Relaxed structures: ZrFeSb

In ZrFeSb, every Zr atom was replaced by Ti, Hf or Ta. Each began in the structure of ZrFeSb, and the atoms and the lattice relaxed within its symmetry.

ZrFeSb (P63mc), spin-polarized, relaxed in PBEsol (VASP):
{"group": "P6_3mc", "cell": {"a": 4.306, "c": 6.649}, "sites": [["Fe", "2b", "1/3", "2/3", 0.1514], ["Sb", "2b", "1/3", "2/3", 0.7552], ["Zr", "2a", 0, 0, 0.001]]}

ZrFeSb (P63mc), spin-polarized, relaxed in SCAN+rVV10 (VASP) (doubtful):
{"group": "P6_3mc", "cell": {"a": 4.358, "c": 6.682}, "sites": [["Fe", "2b", "1/3", "2/3", 0.155], ["Sb", "2b", "1/3", "2/3", 0.7516], ["Zr", "2a", 0, 0, 0.001]]}

TiFeSb (P63mc), spin-polarized, relaxed in SCAN+rVV10 (VASP) (doubtful):
{"group": "P6_3mc", "cell": {"a": 4.23, "c": 6.461}, "sites": [["Fe", "2b", "1/3", "2/3", 0.1495], ["Sb", "2b", "1/3", "2/3", 0.7521], ["Ti", "2a", 0, 0, 0.006]]}

TiFeSb (P63mc), spin-polarized, relaxed in r2SCAN (GPAW) (doubtful):
{"group": "P6_3mc", "cell": {"a": 4.276, "c": 6.569}, "sites": [["Fe", "2b", "1/3", "2/3", 0.1465], ["Sb", "2b", "1/3", "2/3", 0.7527], ["Ti", "2a", 0, 0, 0.0084]]}

HfFeSb (P63mc), spin-polarized, relaxed in SCAN+rVV10 (VASP) (doubtful):
{"group": "P6_3mc", "cell": {"a": 4.297, "c": 6.612}, "sites": [["Fe", "2b", "1/3", "2/3", 0.1514], ["Hf", "2a", 0, 0, 0.0031], ["Sb", "2b", "1/3", "2/3", 0.7531]]}

HfFeSb (P63mc), spin-polarized, relaxed in r2SCAN (GPAW) (doubtful):
{"group": "P6_3mc", "cell": {"a": 4.384, "c": 6.621}, "sites": [["Fe", "2b", "1/3", "2/3", 0.1532], ["Hf", "2a", 0, 0, 0.0028], ["Sb", "2b", "1/3", "2/3", 0.7516]]}

TaFeSb (P63mc), relaxed in SCAN+rVV10 (VASP):
{"group": "P6_3mc", "cell": {"a": 4.154, "c": 6.656}, "sites": [["Fe", "2b", "1/3", "2/3", 0.1307], ["Sb", "2b", "1/3", "2/3", 0.7591], ["Ta", "2a", 0, 0, 0.0178]]}

TaFeSb (P63mc), relaxed in r2SCAN (GPAW):
{"group": "P6_3mc", "cell": {"a": 4.201, "c": 6.652}, "sites": [["Fe", "2b", "1/3", "2/3", 0.1324], ["Sb", "2b", "1/3", "2/3", 0.758], ["Ta", "2a", 0, 0, 0.0172]]}

TaFeSb (P63mc), held on the lattice of ZrFeSb, relaxed in PBEsol (VASP):
{"group": "P6_3mc", "cell": {"a": 4.306, "c": 6.649}, "sites": [["Fe", "2b", "1/3", "2/3", 0.1317], ["Sb", "2b", "1/3", "2/3", 0.7552], ["Ta", "2a", 0, 0, 0.0207]]}

TaFeSb (P63mc), held on the lattice of ZrFeSb, relaxed in SCAN+rVV10 (VASP):
{"group": "P6_3mc", "cell": {"a": 4.359, "c": 6.681}, "sites": [["Fe", "2b", "1/3", "2/3", 0.1259], ["Sb", "2b", "1/3", "2/3", 0.7545], ["Ta", "2a", 0, 0, 0.0272]]}

TaFeSb (P63mc), held on the lattice of ZrFeSb, relaxed in r2SCAN (GPAW):
{"group": "P6_3mc", "cell": {"a": 4.412, "c": 6.715}, "sites": [["Fe", "2b", "1/3", "2/3", 0.126], ["Sb", "2b", "1/3", "2/3", 0.7537], ["Ta", "2a", 0, 0, 0.0278]]}
